Relaxed structures: Ga4Te3S

Biaxial strain was applied to Ga4Te3S in the (0001) plane. Positive strain is tensile. The atoms and the rest of the lattice relaxed, so that the only stress is the imposed one.

Ga4Te3S (P3m1), -1% biaxial strain in the (0001) plane, relaxed in PBE+D3(BJ) (VASP):
{"group": "P3m1", "cell": {"a": 3.934, "c": 16.346}, "sites": [["Ga", "1b", "1/3", "2/3", 0.1704], ["Ga", "1b", "1/3", "2/3", 0.3191], ["Ga", "1c", "2/3", "1/3", 0.6867], ["Ga", "1c", "2/3", "1/3", 0.8365], ["S", "1b", "1/3", "2/3", 0.8927], ["Te", "1b", "1/3", "2/3", 0.6046], ["Te", "1c", "2/3", "1/3", 0.0884], ["Te", "1c", "2/3", "1/3", 0.4018]]}

Ga4Te3S (P3m1), -2% biaxial strain in the (0001) plane, relaxed in PBE+D3(BJ) (VASP):
{"group": "P3m1", "cell": {"a": 3.895, "c": 16.445}, "sites": [["Ga", "1b", "1/3", "2/3", 0.1711], ["Ga", "1b", "1/3", "2/3", 0.3187], ["Ga", "1c", "2/3", "1/3", 0.687], ["Ga", "1c", "2/3", "1/3", 0.8357], ["S", "1b", "1/3", "2/3", 0.893], ["Te", "1b", "1/3", "2/3", 0.6042], ["Te", "1c", "2/3", "1/3", 0.0884], ["Te", "1c", "2/3", "1/3", 0.4021]]}

Ga4Te3S (P3m1), -3% biaxial strain in the (0001) plane, relaxed in PBE+D3(BJ) (VASP):
{"group": "P3m1", "cell": {"a": 3.855, "c": 16.534}, "sites": [["Ga", "1b", "1/3", "2/3", 0.1716], ["Ga", "1b", "1/3", "2/3", 0.3183], ["Ga", "1c", "2/3", "1/3", 0.6873], ["Ga", "1c", "2/3", "1/3", 0.835], ["S", "1b", "1/3", "2/3", 0.8934], ["Te", "1b", "1/3", "2/3", 0.6038], ["Te", "1c", "2/3", "1/3", 0.0882], ["Te", "1c", "2/3", "1/3", 0.4023]]}

Ga4Te3S (P3m1), -3% biaxial strain in the (0001) plane, other dimensions held, relaxed in PBE+D3(BJ) (VASP):
{"group": "P3m1", "cell": {"a": 3.855, "c": 16.246}, "sites": [["Ga", "1b", "1/3", "2/3", 0.1702], ["Ga", "1b", "1/3", "2/3", 0.319], ["Ga", "1c", "2/3", "1/3", 0.6868], ["Ga", "1c", "2/3", "1/3", 0.8366], ["S", "1b", "1/3", "2/3", 0.8954], ["Te", "1b", "1/3", "2/3", 0.6021], ["Te", "1c", "2/3", "1/3", 0.0858], ["Te", "1c", "2/3", "1/3", 0.4041]]}
